Computed properties of Li3NpS4 (Fmmm)

This crystal was derived from Na3NpO4 (Fmmm) by replacing Na by Li, then replacing O by S.

PBEsol: plane-wave DFT, gave the structure
SevenNet-l3i5: machine-learned potential, relaxed for itself

Computing times, on virtual CPUs of a shared AMD EPYC server
Method | k-points | One run
PBEsol | 5×5×5 | 72 s on 2 CPUs
HISS | 3×3×3 | 2.7 min on 16 CPUs
HSE06 | 5×5×5 | 8.7 min on 16 CPUs
SevenNet-l3i5 | n/a | under 1 s on 1 CPU
One run is the wall time to compute the 16-atom cell from scratch, at fixed geometry with those k-points, plus any analysis of its bands, orbitals and charges, which differs between methods.

The formation energy's elemental references include the S8 molecule. In compounds of U, Np and Pu the orbital moment opposes the spin and is usually the larger, so a spin moment doesn't compare with a measured moment. Several 5f metals to which DFT gives moments, such as δ-Pu and UAl2, really have no magnetic order. Spin-orbit coupling is left out of the properties listed below, though it is strong in a 5f shell. PBEsol: Without a Hubbard U, the 5f levels lie too near the Fermi level, and PBEsol's volumes for magnetic 5f compounds are typically 4 to 5% below the measured ones. Bulk Li3NpS4 was computed with parallel spins. At its relaxed geometry under PBEsol, one antiparallel start ends about 145 meV per magnetic atom higher, and no other order was tried.

The crystal is orthorhombic (Fmmm). Its primitive cell in extended XYZ format, in Å:
16
Lattice="0 5.1138 7.5313 3.7067 0 7.5313 3.7067 5.1138 0" pbc="T T T"
S 1.797 5.114 7.531
S 5.617 5.114 7.531
S 1.853 5.114 3.766
S 1.853 0 3.766
S 3.707 2.478 9.42
S 3.707 7.75 5.642
S 3.707 7.75 9.42
S 3.707 2.478 5.642
Li 3.707 5.114 9.403
Li 3.707 5.114 5.66
Li 1.853 2.557 7.531
Li 1.853 2.557 0
Li 5.56 7.671 11.297
Li 1.853 2.557 3.766
Np 3.707 5.114 1.921
Np 3.707 5.114 13.142

Formation energy (eV/atom): PBEsol gives −1.248, SevenNet-l3i5 gives −1.263
Spin moment per atom (μB): PBEsol gives 0.25
Volume per atom (Å³): PBEsol gives 17.84, SevenNet-l3i5 gives 18.37
Bulk modulus (GPa): PBEsol gives 50, SevenNet-l3i5 gives 44

It has no band gap in PBEsol, and the states at the Fermi level are mainly Np f.

At 0 K, SevenNet-l3i5 finds no imaginary vibration in a supercell of 64 atoms.